Sc2In3YSb6 (P3m1)

Sc2In3YSb6 was derived from Sc2In3AlN6 (P3m1; itself made from ScN by substitution) by replacing Al by Y, then replacing N by Sb.

Method
The geometry is from r2SCAN (VASP, 520 eV cutoff) under symmetry constraints. Single-point runs followed with the hybrid HSE06 (VASP). Values from PBEsol (VASP) and the machine-learned potential MACE-MPA-0 follow a separate relaxation.

Computing times, on virtual CPUs of a shared Intel Xeon server
Method | k-points | One run
r2SCAN (VASP) | 9×9×2 | not given
r2SCAN (GPAW) | 9×9×2 | 12 min on 8 CPUs
PBEsol (VASP) | 9×9×2 | not given
MGGAC (VASP) | 9×9×2 | not given
SCAN (VASP) | 9×9×2 | not given
HSE06 (VASP) | 8×8×2 | not given
MACE-MPA-0 | n/a | under 1 s on 1 CPU
One run is the wall time to compute the 12-atom cell from scratch, at fixed geometry with those k-points, plus any analysis of its bands, orbitals and charges, which differs between methods. HSE06 (VASP) takes its exact exchange from every second k-point along each axis.

A machine-learned potential finds that this structure, once disturbed, distorts and gains at least 6 meV per atom. HSE06 tends to make a metal's bands too wide and its moments too large, so a GGA is often nearer to measurement. The density of states is a broadened average over interpolated bands, and can be 20% or more from the value at the Fermi level itself.

Structure
The crystal is trigonal, P3m1 (No. 156), with a = 4.270 Å, c = 21.175 Å. Its sites are Sb 1c (2/3, 1/3, 0.0782), 1a (0, 0, 0.2573), 1b (1/3, 2/3, 0.4273), 1c (2/3, 1/3, 0.5848), 1a (0, 0, 0.7419), 1b (1/3, 2/3, 0.9107); Y 1b (1/3, 2/3, 0.1672); Sc 1a (0, 0, 0.5066), 1b (1/3, 2/3, 0.6631); In 1a (0, 0, 0.9960), 1c (2/3, 1/3, 0.3405), 1c (2/3, 1/3, 0.8265).

Stability
At 0 K, MACE-MPA-0 finds a vibration that is very soft or unstable.

Properties
Property | r2SCAN | HSE06 | PBEsol | MACE-MPA-0
Formation energy (eV/atom) | −0.524 | n/a | −0.409 | −0.393
Volume per atom (Å³) | 27.86 | n/a | 26.94 | 27.99
Bulk modulus (GPa) | n/a | n/a | n/a | 51
Density of states within 0.4 eV of E_F (states/eV per atom) | 0.40 | 0.32 | 0.49 | n/a

It has no band gap in r2SCAN, and the states at the Fermi level are mainly Sb p and Sc d. It has none in HSE06 either.